Relaxed structures: Sn2Pt2S7Se

In Sn2Pt2S7Se, every Pt atom was replaced by Ti, Ge or Hf. Each began in the structure of Sn2Pt2S7Se, and the atoms and the lattice relaxed within its symmetry.

Sn2Ti2S7Se (P3m1), relaxed in PBE+D3(BJ) (VASP):
{"group": "P3m1", "cell": {"a": 3.55, "c": 22.857}, "sites": [["S", "1a", 0, 0, 0.4427], ["S", "1a", 0, 0, 0.6829], ["S", "1a", 0, 0, 0.9377], ["S", "1c", "2/3", "1/3", 0.0559], ["S", "1c", "2/3", "1/3", 0.3213], ["S", "1c", "2/3", "1/3", 0.5608], ["S", "1c", "2/3", "1/3", 0.8157], ["Se", "1a", 0, 0, 0.1805], ["Sn", "1b", "1/3", "2/3", 0.2547], ["Sn", "1b", "1/3", "2/3", 0.7493], ["Ti", "1b", "1/3", "2/3", 0.5018], ["Ti", "1b", "1/3", "2/3", 0.9966]]}

Sn2Hf2S7Se (P3m1), held on the lattice of Sn2Pt2S7Se, relaxed in PBE+D3(BJ) (VASP):
{"group": "P3m1", "cell": {"a": 3.634, "c": 21.358}, "sites": [["Hf", "1b", "1/3", "2/3", 0.5022], ["Hf", "1b", "1/3", "2/3", 0.996], ["S", "1a", 0, 0, 0.4362], ["S", "1a", 0, 0, 0.681], ["S", "1a", 0, 0, 0.93], ["S", "1c", "2/3", "1/3", 0.0622], ["S", "1c", "2/3", "1/3", 0.3236], ["S", "1c", "2/3", "1/3", 0.5683], ["S", "1c", "2/3", "1/3", 0.8172], ["Se", "1a", 0, 0, 0.1793], ["Sn", "1b", "1/3", "2/3", 0.2551], ["Sn", "1b", "1/3", "2/3", 0.749]]}
